Relaxed structures: CsInBiH

In CsInBiH, every Cs atom was replaced by K, Rb or Tl. Each began in the structure of CsInBiH, and the atoms and the lattice relaxed within its symmetry.

CsInBiH (P3m1), relaxed in r2SCAN+rVV10 (VASP):
{"group": "P3m1", "cell": {"a": 4.785, "c": 6.588}, "sites": [["Bi", "1c", "2/3", "1/3", 0.573], ["Cs", "1a", 0, 0, 0.9995], ["H", "1b", "1/3", "2/3", 0.1432], ["In", "1b", "1/3", "2/3", 0.4196]]}

CsInBiH (P3m1), relaxed in rev-vdW-DF2 (Quantum ESPRESSO):
{"group": "P3m1", "cell": {"a": 4.818, "c": 6.603}, "sites": [["Bi", "1c", "2/3", "1/3", 0.5749], ["Cs", "1a", 0, 0, 0.0006], ["H", "1b", "1/3", "2/3", 0.1402], ["In", "1b", "1/3", "2/3", 0.4197]]}

CsInBiH (P3m1), relaxed in LDA (GPAW):
{"group": "P3m1", "cell": {"a": 4.703, "c": 6.39}, "sites": [["Bi", "1c", "2/3", "1/3", 0.5767], ["Cs", "1a", 0, 0, 0.002], ["H", "1b", "1/3", "2/3", 0.1369], ["In", "1b", "1/3", "2/3", 0.4198]]}

KInBiH (P3m1), relaxed in rev-vdW-DF2 (Quantum ESPRESSO):
{"group": "P3m1", "cell": {"a": 4.712, "c": 6.032}, "sites": [["Bi", "1c", "2/3", "1/3", 0.5984], ["H", "1b", "1/3", "2/3", 0.1099], ["In", "1b", "1/3", "2/3", 0.4166], ["K", "1a", 0, 0, 0.0105]]}

KInBiH (P3m1), relaxed in LDA (GPAW):
{"group": "P3m1", "cell": {"a": 4.609, "c": 5.771}, "sites": [["Bi", "1c", "2/3", "1/3", 0.6025], ["H", "1b", "1/3", "2/3", 0.1024], ["In", "1b", "1/3", "2/3", 0.4165], ["K", "1a", 0, 0, 0.014]]}

RbInBiH (P3m1), relaxed in rev-vdW-DF2 (Quantum ESPRESSO):
{"group": "P3m1", "cell": {"a": 4.761, "c": 6.295}, "sites": [["Bi", "1c", "2/3", "1/3", 0.5872], ["H", "1b", "1/3", "2/3", 0.1244], ["In", "1b", "1/3", "2/3", 0.4182], ["Rb", "1a", 0, 0, 0.0057]]}

TlInBiH (P3m1), relaxed in rev-vdW-DF2 (Quantum ESPRESSO):
{"group": "P3m1", "cell": {"a": 4.764, "c": 5.393}, "sites": [["Bi", "1c", "2/3", "1/3", 0.6235], ["H", "1b", "1/3", "2/3", 0.0746], ["In", "1b", "1/3", "2/3", 0.4164], ["Tl", "1a", 0, 0, 0.0209]]}

TlInBiH (P3m1), relaxed in LDA (GPAW):
{"group": "P3m1", "cell": {"a": 4.657, "c": 5.077}, "sites": [["Bi", "1c", "2/3", "1/3", 0.634], ["H", "1b", "1/3", "2/3", 0.0563], ["In", "1b", "1/3", "2/3", 0.4145], ["Tl", "1a", 0, 0, 0.0305]]}

RbInBiH (P3m1), held on the lattice of CsInBiH, relaxed in r2SCAN+rVV10 (VASP):
{"group": "P3m1", "cell": {"a": 4.785, "c": 6.591}, "sites": [["Bi", "1c", "2/3", "1/3", 0.5777], ["H", "1b", "1/3", "2/3", 0.1386], ["In", "1b", "1/3", "2/3", 0.4177], ["Rb", "1a", 0, 0, 0.0014]]}

RbInBiH (P3m1), held on the lattice of CsInBiH, relaxed in rev-vdW-DF2 (Quantum ESPRESSO):
{"group": "P3m1", "cell": {"a": 4.818, "c": 6.603}, "sites": [["Bi", "1c", "2/3", "1/3", 0.5794], ["H", "1b", "1/3", "2/3", 0.1357], ["In", "1b", "1/3", "2/3", 0.418], ["Rb", "1a", 0, 0, 0.0024]]}

RbInBiH (P3m1), held on the lattice of CsInBiH, relaxed in LDA (GPAW):
{"group": "P3m1", "cell": {"a": 4.704, "c": 6.391}, "sites": [["Bi", "1c", "2/3", "1/3", 0.581], ["H", "1b", "1/3", "2/3", 0.1323], ["In", "1b", "1/3", "2/3", 0.4177], ["Rb", "1a", 0, 0, 0.0044]]}
